Relaxed structures: VRu

The amount of Pd in VRu was varied, by putting it in place of one V atom in cells of 32, 16 and 8 atoms. In each cell the atoms and the lattice relaxed.

Pd substituting for V in VRu (Pm-3m), 6.25% Pd, relaxed in r2SCAN (our DFT code):
{"group": "Fm-3m", "cell": {"a": 11.973}, "sites": [["Pd", "4a", 0, 0, 0], ["Ru", "32f", 0.1212, 0.1212, 0.3788], ["Ru", "32f", 0.1313, 0.1313, 0.1313], ["V", "4b", 0, 0, 0.5], ["V", "8c", 0.25, 0.25, 0.25], ["V", "24d", 0, 0.25, 0.25], ["V", "24e", 0, 0, 0.2397]]}

Pd substituting for V in VRu (Pm-3m), 6.25% Pd, relaxed in PBEsol (our DFT code):
{"group": "Fm-3m", "cell": {"a": 11.905}, "sites": [["Pd", "4a", 0, 0, 0], ["Ru", "32f", 0.1214, 0.1214, 0.3786], ["Ru", "32f", 0.1305, 0.1305, 0.1305], ["V", "4b", 0, 0, 0.5], ["V", "8c", 0.25, 0.25, 0.25], ["V", "24d", 0, 0.25, 0.25], ["V", "24e", 0, 0, 0.2403]]}

Pd substituting for V in VRu (Pm-3m), 6.25% Pd, relaxed in HSE06 (our DFT code):
{"group": "Fm-3m", "cell": {"a": 11.931}, "sites": [["Pd", "4a", 0, 0, 0], ["Ru", "32f", 0.121, 0.121, 0.379], ["Ru", "32f", 0.1336, 0.1336, 0.1336], ["V", "4b", 0, 0, 0.5], ["V", "8c", 0.25, 0.25, 0.25], ["V", "24d", 0, 0.25, 0.25], ["V", "24e", 0, 0, 0.2368]]}

Pd substituting for V in VRu (Pm-3m), 12.5% Pd, relaxed in r2SCAN (our DFT code):
{"group": "Pm-3m", "cell": {"a": 5.999}, "sites": [["Pd", "1a", 0, 0, 0], ["Ru", "8g", 0.2578, 0.2578, 0.2578], ["V", "1b", 0.5, 0.5, 0.5], ["V", "3c", 0, 0.5, 0.5], ["V", "3d", 0, 0, 0.5]]}

Pd substituting for V in VRu (Pm-3m), 12.5% Pd, relaxed in PBEsol (our DFT code):
{"group": "Pm-3m", "cell": {"a": 5.966}, "sites": [["Pd", "1a", 0, 0, 0], ["Ru", "8g", 0.2572, 0.2572, 0.2572], ["V", "1b", 0.5, 0.5, 0.5], ["V", "3c", 0, 0.5, 0.5], ["V", "3d", 0, 0, 0.5]]}

Pd substituting for V in VRu (Pm-3m), 12.5% Pd, relaxed in HSE06 (our DFT code):
{"group": "Pm-3m", "cell": {"a": 5.969}, "sites": [["Pd", "1a", 0, 0, 0], ["Ru", "8g", 0.2587, 0.2587, 0.2587], ["V", "1b", 0.5, 0.5, 0.5], ["V", "3c", 0, 0.5, 0.5], ["V", "3d", 0, 0, 0.5]]}

Pd substituting for V in VRu (Pm-3m), 25% Pd, relaxed in r2SCAN (our DFT code):
{"group": "R3m", "cell": {"a": 8.461, "c": 5.25}, "sites": [["Pd", "3a", 0, 0, 0.0483], ["Ru", "3a", 0, 0, 0.5403], ["Ru", "9b", 0.0162, 0.5081, 0.4781], ["V", "9b", 0.0218, 0.5109, 0.9761]]}

Pd substituting for V in VRu (Pm-3m), 25% Pd, relaxed in PBEsol (our DFT code):
{"group": "R3m", "cell": {"a": 8.417, "c": 5.224}, "sites": [["Pd", "3a", 0, 0, 0.0511], ["Ru", "3a", 0, 0, 0.5435], ["Ru", "9b", 0.0173, 0.5087, 0.4769], ["V", "9b", 0.0231, 0.5115, 0.9752]]}

Pd substituting for V in VRu (Pm-3m), 25% Pd, relaxed in LDA (Quantum ESPRESSO):
{"group": "R3m", "cell": {"a": 8.355, "c": 5.189}, "sites": [["Pd", "3a", 0, 0, 0.0516], ["Ru", "3a", 0, 0, 0.5441], ["Ru", "9b", 0.0175, 0.5088, 0.4769], ["V", "9b", 0.0231, 0.5116, 0.9749]]}

Pd substituting for V in VRu (Pm-3m), 25% Pd, relaxed in SCAN (VASP):
{"group": "R3m", "cell": {"a": 8.412, "c": 5.221}, "sites": [["Pd", "3a", 0, 0, 0.0509], ["Ru", "3a", 0, 0, 0.5425], ["Ru", "9b", 0.0172, 0.5086, 0.4779], ["V", "9b", 0.0203, 0.5101, 0.9747]]}

Pd substituting for V in VRu (Pm-3m), 25% Pd, relaxed in HSE06 (our DFT code):
{"group": "R3m", "cell": {"a": 8.41, "c": 5.225}, "sites": [["Pd", "3a", 0, 0, 0.0444], ["Ru", "3a", 0, 0, 0.5356], ["Ru", "9b", 0.0147, 0.5073, 0.4786], ["V", "9b", 0.0214, 0.5107, 0.9784]]}
